Relaxed structures: Ga2SeS

One point defect at a time was put into Ga2SeS: S vacancy; Ga-on-S antisite; Se-on-Ga antisite (next to 1 Ga and 3 Se). The perfect cell has 28 atoms. Its lattice was held, and the atoms relaxed.

A neutral S vacancy in Ga2SeS (R3m), 28-atom cell, relaxed in r2SCAN+D3(BJ) (VASP):
{"group": "R3", "cell": {"a": 9.703, "c": 23.635}, "sites": [["Ga", "3a", 0, 0, 0.0889], ["Ga", "3a", 0, 0, 0.1916], ["Ga", "9b", 0.0401, 0.21, 0.7569], ["Ga", "9b", 0.045, 0.2302, 0.8611], ["Ga", "9b", 0.1448, 0.7185, 0.0886], ["Ga", "9b", 0.1448, 0.7167, 0.1914], ["S", "9b", 0.0548, 0.2468, 0.3801], ["S", "9b", 0.1427, 0.7226, 0.7142], ["Se", "3a", 0, 0, 0.9162], ["Se", "9b", 0.0494, 0.2376, 0.5758], ["Se", "9b", 0.143, 0.7146, 0.9085]]}

A neutral S vacancy in Ga2SeS (R3m), 28-atom cell, relaxed in rev-vdW-DF2 (VASP):
{"group": "R3", "cell": {"a": 9.784, "c": 23.649}, "sites": [["Ga", "3a", 0, 0, 0.8079], ["Ga", "3a", 0, 0, 0.9114], ["Ga", "9b", 0.05, 0.8115, 0.475], ["Ga", "9b", 0.0517, 0.8115, 0.5787], ["Ga", "9b", 0.1478, 0.4361, 0.8051], ["Ga", "9b", 0.1636, 0.4566, 0.9104], ["S", "9b", 0.0554, 0.8094, 0.9539], ["S", "9b", 0.1414, 0.4204, 0.288], ["Se", "3a", 0, 0, 0.0825], ["Se", "9b", 0.0476, 0.8094, 0.7567], ["Se", "9b", 0.1454, 0.4294, 0.0895]]}

A neutral Ga-on-S antisite in Ga2SeS (R3m), 28-atom cell, spin-polarized, relaxed in r2SCAN+D3(BJ) (VASP):
{"group": "R3", "cell": {"a": 9.703, "c": 23.635}, "sites": [["Ga", "3a", 0, 0, 0.0917], ["Ga", "3a", 0, 0, 0.1943], ["Ga", "3a", 0, 0, 0.7242], ["Ga", "9b", 0.0487, 0.2448, 0.8579], ["Ga", "9b", 0.0531, 0.2598, 0.7535], ["Ga", "9b", 0.1393, 0.7067, 0.0902], ["Ga", "9b", 0.1421, 0.712, 0.1932], ["S", "9b", 0.0374, 0.2279, 0.3784], ["S", "9b", 0.1425, 0.7043, 0.7127], ["Se", "3a", 0, 0, 0.9046], ["Se", "9b", 0.0456, 0.236, 0.5779], ["Se", "9b", 0.1412, 0.7136, 0.9106]]}

A neutral Ga-on-S antisite in Ga2SeS (R3m), 28-atom cell, spin-polarized, relaxed in rev-vdW-DF2 (VASP):
{"group": "R3", "cell": {"a": 9.784, "c": 23.649}, "sites": [["Ga", "3a", 0, 0, 0.2829], ["Ga", "3a", 0, 0, 0.8047], ["Ga", "3a", 0, 0, 0.9079], ["Ga", "9b", 0.0402, 0.8063, 0.5764], ["Ga", "9b", 0.0455, 0.8087, 0.4727], ["Ga", "9b", 0.1291, 0.41, 0.9144], ["Ga", "9b", 0.1385, 0.4237, 0.8087], ["S", "9b", 0.0368, 0.8091, 0.9547], ["S", "9b", 0.1434, 0.4394, 0.2892], ["Se", "3a", 0, 0, 0.0931], ["Se", "9b", 0.0478, 0.808, 0.7546], ["Se", "9b", 0.1429, 0.4306, 0.0871]]}

A neutral Se-on-Ga antisite (next to 1 Ga and 3 Se) in Ga2SeS (R3m), 28-atom cell, spin-polarized, relaxed in r2SCAN+D3(BJ) (VASP):
{"group": "R3", "cell": {"a": 9.703, "c": 23.635}, "sites": [["Ga", "3a", 0, 0, 0.3566], ["Ga", "9b", 0.0493, 0.2401, 0.0443], ["Ga", "9b", 0.0534, 0.2435, 0.1474], ["Ga", "9b", 0.137, 0.7131, 0.4806], ["Ga", "9b", 0.1411, 0.7147, 0.3776], ["S", "3a", 0, 0, 0.0015], ["S", "9b", 0.0468, 0.2378, 0.6679], ["S", "9b", 0.1354, 0.7164, 0.9942], ["Se", "3a", 0, 0, 0.1955], ["Se", "3a", 0, 0, 0.4577], ["Se", "9b", 0.0449, 0.2369, 0.8624], ["Se", "9b", 0.1387, 0.715, 0.2011]]}

A neutral Se-on-Ga antisite (next to 1 Ga and 3 Se) in Ga2SeS (R3m), 28-atom cell, spin-polarized, relaxed in rev-vdW-DF2 (VASP) (doubtful):
{"group": "R3", "cell": {"a": 9.784, "c": 23.649}, "sites": [["Ga", "3a", 0, 0, 0.6386], ["Ga", "9b", 0.0457, 0.8034, 0.1862], ["Ga", "9b", 0.0476, 0.8073, 0.2901], ["Ga", "9b", 0.1431, 0.4229, 0.5198], ["Ga", "9b", 0.1433, 0.4256, 0.6239], ["S", "3a", 0, 0, 0.0006], ["S", "9b", 0.0474, 0.8024, 0.6742], ["S", "9b", 0.1422, 0.4289, 0.0006], ["Se", "3a", 0, 0, 0.5351], ["Se", "3a", 0, 0, 0.8046], ["Se", "9b", 0.0497, 0.7997, 0.4627], ["Se", "9b", 0.1406, 0.4298, 0.8036]]}
